Relaxed structures: BeZnSeTe

One point defect at a time was put into BeZnSeTe: Te vacancy; Be-on-Te antisite; Te interstitial. The perfect cell has 32 atoms. Its lattice was held, and the atoms relaxed.

BeZnSeTe (Pmm2), relaxed in HSE06:
{"group": "Pmm2", "cell": {"a": 3.971, "b": 4.006, "c": 5.707}, "sites": [["Be", "1a", 0, 0, 0.518], ["Se", "1c", 0.5, 0, 0.7262], ["Te", "1b", 0, 0.5, 0.2757], ["Zn", "1d", 0.5, 0.5, 0.9801]]}

A neutral Te vacancy in BeZnSeTe (Pmm2), 32-atom cell, relaxed in HSE06:
{"group": "Fmm2", "cell": {"a": 15.884, "b": 16.024, "c": 11.415}, "sites": [["Be", "8c", 0, 0.1258, 0.868], ["Be", "8c", 0, 0.1464, 0.3417], ["Be", "16e", 0.2494, 0.1226, 0.8709], ["Se", "16e", 0.1243, 0.1243, 0.2609], ["Se", "16e", 0.1246, 0.1218, 0.7659], ["Te", "4a", 0, 0, 0.9897], ["Te", "8b", 0.25, 0.25, 0.4889], ["Te", "8c", 0, 0.2482, 0.4924], ["Te", "8d", 0.2322, 0, 0.4958], ["Zn", "8d", 0.0786, 0, 0.6221], ["Zn", "8d", 0.1315, 0, 0.1281], ["Zn", "16e", 0.1272, 0.2447, 0.6395]]}

A neutral Te vacancy in BeZnSeTe (Pmm2), 32-atom cell, relaxed in PBEsol:
{"group": "Fmm2", "cell": {"a": 15.785, "b": 15.902, "c": 11.285}, "sites": [["Be", "8c", 0, 0.1261, 0.8676], ["Be", "8c", 0, 0.1443, 0.3436], ["Be", "16e", 0.2496, 0.1223, 0.8701], ["Se", "16e", 0.1243, 0.1209, 0.7645], ["Se", "16e", 0.1248, 0.124, 0.2605], ["Te", "4a", 0, 0, 0.9906], ["Te", "8b", 0.25, 0.25, 0.4893], ["Te", "8c", 0, 0.2481, 0.4939], ["Te", "8d", 0.2312, 0, 0.4973], ["Zn", "8d", 0.078, 0, 0.6207], ["Zn", "8d", 0.132, 0, 0.1279], ["Zn", "16e", 0.1272, 0.2449, 0.6401]]}

A neutral Te vacancy in BeZnSeTe (Pmm2), 32-atom cell, relaxed in r2SCAN:
{"group": "Fmm2", "cell": {"a": 15.909, "b": 16.021, "c": 11.371}, "sites": [["Be", "8c", 0, 0.1262, 0.8682], ["Be", "8c", 0, 0.1455, 0.3412], ["Be", "16e", 0.2494, 0.1224, 0.8707], ["Se", "16e", 0.1243, 0.1243, 0.2597], ["Se", "16e", 0.1243, 0.1218, 0.765], ["Te", "4a", 0, 0, 0.991], ["Te", "8b", 0.25, 0.25, 0.4901], ["Te", "8c", 0, 0.2471, 0.4937], ["Te", "8d", 0.2316, 0, 0.4973], ["Zn", "8d", 0.0775, 0, 0.6227], ["Zn", "8d", 0.1318, 0, 0.1277], ["Zn", "16e", 0.1271, 0.2447, 0.6394]]}

A neutral Be-on-Te antisite in BeZnSeTe (Pmm2), 32-atom cell, relaxed in HSE06:
{"group": "Fmm2", "cell": {"a": 15.884, "b": 16.024, "c": 11.415}, "sites": [["Be", "4a", 0, 0, 0.484], ["Be", "8c", 0, 0.1039, 0.3412], ["Be", "8c", 0, 0.1333, 0.8747], ["Be", "16e", 0.2449, 0.1233, 0.3682], ["Se", "16e", 0.1247, 0.1253, 0.7724], ["Se", "16e", 0.1258, 0.124, 0.2516], ["Te", "4a", 0, 0, 0.9906], ["Te", "8b", 0.25, 0.25, 0.4874], ["Te", "8c", 0, 0.2293, 0.4859], ["Te", "8d", 0.225, 0, 0.4928], ["Zn", "8d", 0.087, 0, 0.6539], ["Zn", "8d", 0.137, 0, 0.123], ["Zn", "16e", 0.124, 0.2449, 0.6347]]}

A neutral Be-on-Te antisite in BeZnSeTe (Pmm2), 32-atom cell, relaxed in PBEsol:
{"group": "Fmm2", "cell": {"a": 15.785, "b": 15.902, "c": 11.285}, "sites": [["Be", "4a", 0, 0, 0.4848], ["Be", "8c", 0, 0.1017, 0.3413], ["Be", "8c", 0, 0.1339, 0.8751], ["Be", "16e", 0.2446, 0.123, 0.3678], ["Se", "16e", 0.1248, 0.125, 0.7722], ["Se", "16e", 0.1258, 0.1241, 0.2505], ["Te", "4a", 0, 0, 0.9914], ["Te", "8b", 0.25, 0.25, 0.4881], ["Te", "8c", 0, 0.2276, 0.4863], ["Te", "8d", 0.2233, 0, 0.4944], ["Zn", "8d", 0.0849, 0, 0.6537], ["Zn", "8d", 0.1378, 0, 0.1224], ["Zn", "16e", 0.1239, 0.2445, 0.6348]]}

A neutral Be-on-Te antisite in BeZnSeTe (Pmm2), 32-atom cell, relaxed in r2SCAN:
{"group": "Fmm2", "cell": {"a": 15.909, "b": 16.021, "c": 11.371}, "sites": [["Be", "4a", 0, 0, 0.4839], ["Be", "8c", 0, 0.1038, 0.3414], ["Be", "8c", 0, 0.1331, 0.8744], ["Be", "16e", 0.2451, 0.1231, 0.368], ["Se", "16e", 0.1245, 0.125, 0.7711], ["Se", "16e", 0.1259, 0.1242, 0.2508], ["Te", "4a", 0, 0, 0.9921], ["Te", "8b", 0.25, 0.25, 0.4886], ["Te", "8c", 0, 0.2297, 0.4874], ["Te", "8d", 0.2252, 0, 0.4945], ["Zn", "8d", 0.0854, 0, 0.6527], ["Zn", "8d", 0.1369, 0, 0.1234], ["Zn", "16e", 0.1241, 0.2449, 0.6348]]}

A neutral Te interstitial in BeZnSeTe (Pmm2), 32-atom cell, relaxed in HSE06:
33
Lattice="5.7073 7.9419 0 5.7073 -7.9419 0 5.7073 0 -8.0122" pbc="T T T"
Se 15.459 -1.738 -7.97
Be 14.264 0.107 -8.011
Be 14.132 -3.582 -7.922
Se 10.224 3.287 -7.648
Zn 11.246 -6.012 -6.073
Zn 11.195 -2 -6.043
Te 7.214 -0.072 -6.01
Te 12.933 -0.039 -5.968
Zn 11.234 5.9 -5.974
Te 7.352 -3.95 -5.918
Te 7.131 3.971 -5.949
Zn 11.386 2.047 -5.705
Se 9.773 -6.056 -4.107
Be 8.695 -0.128 -4.062
Be 8.7 -4.004 -3.97
Se 9.841 -2.061 -4.02
Be 8.569 3.926 -3.979
Se 9.791 5.857 -3.993
Be 8.622 7.814 -4.017
Se 9.757 1.93 -3.946
Zn 5.715 1.763 -2.38
Te 7.358 -0.184 -2.11
Te 7.134 7.791 -2.079
Te 7.28 -4.073 -1.977
Zn 5.572 -2.12 -2.046
Zn 11.161 -2.097 -1.972
Zn 11.257 1.906 -1.989
Te 7.167 3.864 -2.001
Te 4.526 0.866 -0.21
Se 4.054 -2.273 -0.055
Be 2.641 -0.494 -0.061
Se 9.793 1.946 -0.025
Be 8.567 3.792 -0.003

A neutral Te interstitial in BeZnSeTe (Pmm2), 32-atom cell, relaxed in PBEsol:
33
Lattice="5.6425 7.8924 0 5.6425 -7.8924 0 5.6425 0 -7.9512" pbc="T T T"
Be 13.953 -3.546 -7.864
Se 15.288 -1.716 -7.914
Be 14.093 0.123 -7.947
Se 10.128 3.315 -7.593
Zn 11.115 -5.979 -6.026
Zn 11.069 -1.989 -6
Te 7.113 -0.078 -5.955
Te 7.269 -3.934 -5.869
Te 12.785 -0.045 -5.914
Te 7.039 3.939 -5.9
Zn 11.103 5.842 -5.936
Zn 11.242 2.021 -5.687
Se 9.665 -6.023 -4.076
Se 9.736 -2.048 -3.992
Be 8.605 -0.125 -4.038
Se 9.69 5.811 -3.962
Be 8.541 7.758 -3.979
Be 8.615 -3.985 -3.933
Se 9.647 1.917 -3.921
Be 8.476 3.897 -3.948
Zn 5.645 1.749 -2.352
Te 7.272 -0.188 -2.093
Te 7.047 7.745 -2.068
Te 7.188 -4.053 -1.966
Zn 5.51 -2.106 -2.028
Zn 11.031 -2.082 -1.957
Zn 11.128 1.892 -1.985
Te 7.073 3.842 -1.984
Te 4.49 0.863 -0.191
Se 4.018 -2.251 -0.054
Be 2.598 -0.489 -0.055
Se 9.695 1.939 -0.031
Be 8.47 3.77 -0.003

A neutral Te interstitial in BeZnSeTe (Pmm2), 32-atom cell, relaxed in r2SCAN:
33
Lattice="5.6855 7.9544 0 5.6855 -7.9544 0 5.6855 0 -8.0105" pbc="T T T"
Se 15.412 -1.741 -7.962
Be 14.078 -3.587 -7.902
Se 10.175 3.274 -7.59
Zn 11.204 -6.02 -6.081
Zn 11.146 -1.998 -6.046
Te 7.184 -0.059 -6.018
Te 12.858 -0.03 -5.974
Zn 11.203 5.922 -5.969
Te 7.326 -3.944 -5.905
Te 7.078 3.983 -5.939
Zn 11.35 2.069 -5.682
Se 9.745 -6.071 -4.124
Be 8.672 -0.127 -4.065
Be 8.681 -4.01 -3.964
Se 9.815 -2.061 -4.019
Be 8.531 3.934 -3.971
Se 9.764 5.865 -3.994
Be 8.585 7.825 -4.025
Se 9.73 1.938 -3.931
Zn 5.694 1.755 -2.399
Zn 5.561 -2.137 -2.051
Te 7.323 -0.193 -2.12
Te 7.085 7.797 -2.087
Te 7.253 -4.092 -1.966
Zn 11.113 -2.104 -1.968
Zn 11.218 1.906 -1.983
Te 7.115 3.863 -1.994
Te 4.501 0.881 -0.254
Se 4.052 -2.281 -0.063
Be 2.629 -0.498 -0.075
Be 8.527 0.104 -0.004
Se 9.764 1.948 -0.028
Be 8.538 3.798 -0.001
